Relaxed structures: MgZnO2

The amount of N in MgZnO2 was varied, by putting it in place of one O atom (site 7 of 8) in cells of 48 and 16 atoms. In each cell the atoms and the lattice relaxed.

N substituting for O (site 7 of 8) in MgZnO2 (P3m1), 4.17% N, spin-polarized, relaxed in LDA (VASP):
{"group": "P31m", "cell": {"a": 5.593, "c": 20.324}, "sites": [["Mg", "1a", 0, 0, 0.8717], ["Mg", "2b", "1/3", "2/3", 0.8739], ["Mg", "3c", 0, 0.3328, 0.2487], ["Mg", "3c", 0, 0.3332, 0.4984], ["Mg", "3c", 0, 0.3344, 0.7478], ["N", "1a", 0, 0, 0.9726], ["O", "1a", 0, 0, 0.2212], ["O", "1a", 0, 0, 0.4713], ["O", "1a", 0, 0, 0.7216], ["O", "2b", "1/3", "2/3", 0.222], ["O", "2b", "1/3", "2/3", 0.4714], ["O", "2b", "1/3", "2/3", 0.7208], ["O", "2b", "1/3", "2/3", 0.9719], ["O", "3c", 0, 0.3329, 0.5951], ["O", "3c", 0, 0.3332, 0.3455], ["O", "3c", 0, 0.3356, 0.8442], ["O", "3c", 0, 0.3357, 0.097], ["Zn", "1a", 0, 0, 0.1245], ["Zn", "1a", 0, 0, 0.3751], ["Zn", "1a", 0, 0, 0.6251], ["Zn", "2b", "1/3", "2/3", 0.1256], ["Zn", "2b", "1/3", "2/3", 0.3751], ["Zn", "2b", "1/3", "2/3", 0.6246], ["Zn", "3c", 0, 0.3263, 0.9994]]}

N substituting for O (site 7 of 8) in MgZnO2 (P3m1), 12.5% N, relaxed in LDA (VASP):
16
Lattice="1.606 2.7817 0 -3.212 0 0 0 0 20.5766" pbc="T T T"
N 0 0 0.549
Mg 0 0 2.636
O 0 1.854 3.254
Mg 0 1.854 5.209
O 0 0 5.781
Zn 0 0 7.729
O 0 1.854 8.36
Mg 0 1.854 10.321
O 0 0 10.895
Zn 0 0 12.845
O 0 1.854 13.473
Mg 0 1.854 15.435
O 0 0 16.003
Zn 0 0 17.959
O 0 1.854 18.546
Zn 0 1.854 20.543
